Relaxed structures: ScAlN2

Films of ScAlN2 with (11-20) faces were cut to different thicknesses. Each has the bulk's composition, and bare surfaces. The in-plane lattice was held at the bulk's, and all atoms relaxed.

The (11-20) surface of ScAlN2 (P3m1), 5.0 Å film, relaxed in r2SCAN (VASP):
12
Lattice="5.183 0 0 0 5.7566 0 0 0 16.3271" pbc="T T F"
Sc 2.638 2.905 6.42
N 3.305 4.804 6.443
N 0.613 2.956 6.657
Al 5.066 4.61 6.799
N 0.461 0.041 8.164
Sc 2.649 0.004 8.164
Al 0.01 1.957 8.164
N 3.283 1.987 8.164
Al 5.066 4.61 9.528
N 0.613 2.956 9.671
Sc 2.638 2.905 9.907
N 3.305 4.804 9.884

The (11-20) surface of ScAlN2 (P3m1), 6.7 Å film, relaxed in r2SCAN (VASP):
16
Lattice="5.183 0 0 0 5.7566 0 0 0 17.9906" pbc="T T F"
Sc 2.639 2.9 6.379
N 3.319 4.782 6.454
N 0.645 2.971 6.721
Al 5.057 4.596 6.911
Sc 2.639 0.005 8.125
Al 5.174 1.931 8.126
N 3.284 1.966 8.087
N 0.464 0.038 8.202
N 0.464 2.916 9.789
Sc 2.639 2.884 9.865
N 3.284 4.844 9.903
Al 5.174 4.809 9.864
Al 5.057 1.718 11.08
N 0.645 0.093 11.27
N 3.319 1.904 11.537
Sc 2.639 0.021 11.611

The (11-20) surface of ScAlN2 (P3m1), 8.3 Å film, relaxed in r2SCAN (VASP):
20
Lattice="5.183 0 0 0 5.7566 0 0 0 19.6541" pbc="T T F"
Sc 2.645 2.892 6.369
N 3.343 4.774 6.412
N 0.667 2.967 6.767
Al 5.066 4.587 6.919
Sc 2.635 0.002 8.07
N 3.286 1.956 8.075
N 0.466 0.035 8.225
Al 5.174 1.937 8.193
N 0.447 2.892 9.827
Sc 2.64 2.884 9.827
N 3.256 4.84 9.827
Al 5.145 4.811 9.827
N 0.466 0.035 11.429
Al 5.174 1.937 11.461
Sc 2.635 0.002 11.584
N 3.286 1.956 11.579
Al 5.066 4.587 12.735
N 0.667 2.967 12.887
N 3.343 4.774 13.242
Sc 2.645 2.892 13.285

The (11-20) surface of ScAlN2 (P3m1), 10.0 Å film, relaxed in r2SCAN (VASP):
24
Lattice="5.183 0 0 0 5.7566 0 0 0 21.3177" pbc="T T F"
Sc 2.658 2.888 6.357
N 3.363 4.765 6.413
N 0.695 2.972 6.805
Al 5.076 4.583 6.954
N 3.305 1.944 8.05
Sc 2.636 5.754 8.06
Al 5.181 1.926 8.207
N 0.473 0.033 8.256
Sc 2.624 2.886 9.774
N 3.244 4.833 9.814
N 0.444 2.898 9.856
Al 5.132 4.813 9.886
Al 5.132 1.935 11.431
N 0.444 0.019 11.462
Sc 2.624 0.008 11.544
N 3.244 1.955 11.504
N 0.473 2.911 13.062
Al 5.181 4.805 13.11
Sc 2.636 2.876 13.257
N 3.305 4.823 13.268
Al 5.076 1.704 14.364
N 0.695 0.094 14.513
N 3.363 1.887 14.905
Sc 2.658 0.01 14.961
